TiNb5Ge2 (Amm2)

TiNb5Ge2 was modelled from Ti3Ge (Cmcm) by replacing 83.3% of the Ti by Nb in an ordered pattern.

How was it computed?
We optimised the atoms and lattice with plane-wave r2SCAN in our DFT code, keeping the symmetry. For comparison we relaxed it with the hybrid HSE06 (our DFT code), PBEsol (our DFT code) and the machine-learned potential PET-MAD-S 1.6.

Computing times, on virtual CPUs of a shared AMD EPYC server
Method | k-points | One run
r2SCAN (our DFT code) | 7×7×8 | 2 min on 1 CPU
r2SCAN (GPAW) | 7×7×8 | not given
PBEsol (our DFT code) | 7×7×8 | 79 s on 1 CPU
r2SCAN+D3(BJ)-ATM (our DFT code) | 7×7×8 | 64 s on 1 CPU
HSE06 (our DFT code) | 6×6×7 | 81 s on 6 CPUs
HSE12s (our DFT code) | 6×6×7 | 95 s on 6 CPUs
PET-MAD-S 1.6 | n/a | 1 s on 1 CPU
One run is the wall time to compute the 8-atom cell from scratch, at fixed geometry with those k-points, plus any analysis of its bands, orbitals and charges, which differs between methods.

HSE06 tends to make a metal's bands too wide and its moments too large, so a GGA is often nearer to measurement. The density of states is a broadened average over interpolated bands, and can be 20% or more from the value at the Fermi level itself.

Where are the atoms?
The crystal is orthorhombic (Amm2). Its primitive cell in extended XYZ format, in Å:
8
Lattice="3.0257 -4.7458 0 3.0257 4.7458 0 0 0 4.7028" pbc="T T T"
Nb 3.026 -3.498 3.527
Nb 4.469 -1.012 3.527
Nb 1.594 1.013 1.176
Nb 4.457 1.013 1.176
Nb 1.583 -1.012 3.527
Ti 3.026 3.487 1.176
Ge 3.026 1.499 3.527
Ge 3.026 -1.493 1.176

What does the calculation predict?
Property | r2SCAN | HSE06 | PBEsol | PET-MAD-S 1.6
Formation energy (eV/atom) | −0.297 | −0.343 | −0.301 | −0.269
Volume per atom (Å³) | 16.88 | 16.71 | 16.48 | 16.96
Bulk modulus (GPa) | n/a | n/a | n/a | 154
Density of states within 0.4 eV of E_F (states/eV per atom) | 0.70 | 0.52 | 0.76 | n/a

It has no band gap in r2SCAN, and the states at the Fermi level are mainly Nb d. It has none in HSE06 or HSE12s either.

What is known of its stability?
At 0 K, PBEsol finds no imaginary vibration at the zone centre. Its r2SCAN energy of mixing from Ti3Ge and Nb3Ge in the Cmcm structure is +29 meV/atom.